Relaxed structures: AuAgCl6

Biaxial strain was applied to AuAgCl6 in the (0001) plane. Positive strain is tensile. The atoms and the rest of the lattice relaxed, so that the only stress is the imposed one.

AuAgCl6 (P312), relaxed in HSE06 (VASP):
{"group": "P312", "cell": {"a": 6.245, "c": 5.896}, "sites": [["Ag", "1a", 0, 0, 0], ["Au", "1d", "1/3", "2/3", 0.5], ["Cl", "6l", 0.0234, 0.3637, 0.2727]]}

AuAgCl6 (P312), relaxed in r2SCAN (VASP):
{"group": "P312", "cell": {"a": 6.113, "c": 5.83}, "sites": [["Ag", "1a", 0, 0, 0], ["Au", "1d", "1/3", "2/3", 0.5], ["Cl", "6l", 0.0126, 0.3515, 0.2649]]}

AuAgCl6 (P312), +0.75% biaxial strain in the (0001) plane, relaxed in HSE06 (VASP):
{"group": "P312", "cell": {"a": 6.296, "c": 5.863}, "sites": [["Ag", "1a", 0, 0, 0], ["Au", "1d", "1/3", "2/3", 0.5], ["Cl", "6l", 0.0256, 0.3651, 0.2722]]}

AuAgCl6 (P312), +0.75% biaxial strain in the (0001) plane, relaxed in PBEsol (VASP):
{"group": "P312", "cell": {"a": 6.073, "c": 5.722}, "sites": [["Ag", "1a", 0, 0, 0], ["Au", "1d", "1/3", "2/3", 0.5], ["Cl", "6l", 0.0105, 0.3483, 0.2623]]}

AuAgCl6 (P312), +0.75% biaxial strain in the (0001) plane, relaxed in r2SCAN (VASP):
{"group": "P312", "cell": {"a": 6.158, "c": 5.792}, "sites": [["Ag", "1a", 0, 0, 0], ["Au", "1d", "1/3", "2/3", 0.5], ["Cl", "6l", 0.0144, 0.3524, 0.2646]]}

AuAgCl6 (P312), +1.5% biaxial strain in the (0001) plane, relaxed in HSE06 (VASP):
{"group": "P312", "cell": {"a": 6.342, "c": 5.835}, "sites": [["Ag", "1a", 0, 0, 0], ["Au", "1d", "1/3", "2/3", 0.5], ["Cl", "6l", 0.0275, 0.3665, 0.2719]]}

AuAgCl6 (P312), +1.5% biaxial strain in the (0001) plane, relaxed in PBEsol (VASP):
{"group": "P312", "cell": {"a": 6.118, "c": 5.683}, "sites": [["Ag", "1a", 0, 0, 0], ["Au", "1d", "1/3", "2/3", 0.5], ["Cl", "6l", 0.0124, 0.349, 0.262]]}

AuAgCl6 (P312), +1.5% biaxial strain in the (0001) plane, relaxed in r2SCAN (VASP):
{"group": "P312", "cell": {"a": 6.204, "c": 5.756}, "sites": [["Ag", "1a", 0, 0, 0], ["Au", "1d", "1/3", "2/3", 0.5], ["Cl", "6l", 0.0163, 0.3533, 0.2643]]}

AuAgCl6 (P312), +2.25% biaxial strain in the (0001) plane, relaxed in HSE06 (VASP):
{"group": "P312", "cell": {"a": 6.389, "c": 5.807}, "sites": [["Ag", "1a", 0, 0, 0], ["Au", "1d", "1/3", "2/3", 0.5], ["Cl", "6l", 0.0295, 0.3678, 0.2716]]}

AuAgCl6 (P312), +2.25% biaxial strain in the (0001) plane, relaxed in PBEsol (VASP):
{"group": "P312", "cell": {"a": 6.163, "c": 5.644}, "sites": [["Ag", "1a", 0, 0, 0], ["Au", "1d", "1/3", "2/3", 0.5], ["Cl", "6l", 0.0143, 0.3497, 0.2617]]}

AuAgCl6 (P312), +2.25% biaxial strain in the (0001) plane, relaxed in r2SCAN (VASP):
{"group": "P312", "cell": {"a": 6.25, "c": 5.721}, "sites": [["Ag", "1a", 0, 0, 0], ["Au", "1d", "1/3", "2/3", 0.5], ["Cl", "6l", 0.0181, 0.3543, 0.2641]]}

AuAgCl6 (P312), +2.25% biaxial strain in the (0001) plane, other dimensions held, relaxed in HSE06 (VASP):
{"group": "P312", "cell": {"a": 6.389, "c": 5.897}, "sites": [["Ag", "1a", 0, 0, 0], ["Au", "1d", "1/3", "2/3", 0.5], ["Cl", "6l", 0.0306, 0.3681, 0.2735]]}

AuAgCl6 (P312), +2.25% biaxial strain in the (0001) plane, other dimensions held, relaxed in PBEsol (VASP):
{"group": "P312", "cell": {"a": 6.163, "c": 5.762}, "sites": [["Ag", "1a", 0, 0, 0], ["Au", "1d", "1/3", "2/3", 0.5], ["Cl", "6l", 0.0169, 0.3498, 0.2635]]}

AuAgCl6 (P312), +2.25% biaxial strain in the (0001) plane, other dimensions held, relaxed in r2SCAN (VASP):
{"group": "P312", "cell": {"a": 6.25, "c": 5.83}, "sites": [["Ag", "1a", 0, 0, 0], ["Au", "1d", "1/3", "2/3", 0.5], ["Cl", "6l", 0.0202, 0.3546, 0.2659]]}
